Crystal record: Ba2NiPtS6 (P3m1)

Ba2NiPtS6 was built from BaNiO3 (P63mc) by replacing 50% of the Ni by Pt in an ordered pattern, then replacing O by S.

PBEsol: plane-wave DFT (Quantum ESPRESSO), gave the structure
PET-OMAD-S: machine-learned potential, relaxed for itself
MN15-L: meta-GGA DFT (VASP), at the PBEsol geometry

Computing times, on virtual CPUs of a shared Intel Xeon server
Method | k-points | One run
PBEsol (Quantum ESPRESSO) | 6×6×6 | 7.1 min on 8 CPUs
r2SCAN (GPAW) | 6×6×6 | not given
MN15-L (VASP) | 6×6×6 | not given
HSE06 (VASP) | 6×6×6 | not given
PET-OMAD-S | n/a | under 1 s on 1 CPU
PBEsol+DMFT (w2dynamics) | 6×6×6 | not given
One run is the wall time to compute the 10-atom cell from scratch, at fixed geometry with those k-points, plus any analysis of its bands, orbitals and charges, which differs between methods. HSE06 (VASP) takes its exact exchange from every second k-point along each axis. DMFT's k-points and times are for primitive cells, which can have fewer atoms, and one run covers its bands and all the iterations of its loop.

A machine-learned potential finds that this structure, once disturbed, distorts and gains at least 23 meV per atom. The properties listed below are for a state with no moment on Ni. Spin-orbit coupling is left out of the properties listed below, though the crystal holds Pt. The formation energy's elemental references include the S8 molecule. MN15-L is a nonseparable meta-GGA of the Minnesota family, fitted mostly to molecules. MN15-L typically makes a semiconductor's gap 0.5 eV too narrow. The density of states is a broadened average over interpolated bands, and can be 20% or more from the value at the Fermi level itself.

The crystal is trigonal (P3m1). Its primitive cell in extended XYZ format, in Å:
10
Lattice="6.5203 0 0 -3.2601 5.6467 0 0 0 5.8764" pbc="T T T"
S -1.695 4.743 2.943
S 1.564 0.903 5.736
S 0 1.808 2.943
S 4.957 0.903 5.736
S 1.695 4.743 2.943
S 3.26 3.841 5.736
Pt 0 0 1.404
Ni 0 0 4.34
Ba 0 3.764 0.01
Ba 3.26 1.882 2.954

Property | Method and value
Band gap (eV) | PBEsol gives 0.00, MN15-L gives 0.33
Formation energy (eV/atom) | PBEsol gives −1.019
Volume per atom (Å³) | PBEsol gives 21.64, PET-OMAD-S gives 21.69
Density of states at E_F (states/eV per atom) | PBEsol gives 0.13

It has no band gap in PBEsol, and the states at the Fermi level are mainly S p and Ni d. Dynamical mean-field theory (PBEsol+DMFT in w2dynamics; U = 8.5 eV and J = 0.93 eV on Ni d; a static U of 3 eV on S p) describes the paramagnet at 600 K. Such results depend on U and J, and a gap is typically 0.6 eV off. The paramagnet is an insulator, whose states are 3% Ni d just below the gap and 27% just above. It has a gap of about 0.3 eV and no large unscreened d moment.

At 0 K, PET-OMAD-S finds almost no stiffness against one strain. Local-orbital PBEsol in the program SIESTA relaxes the crystal into a higher symmetry, or very nearly so.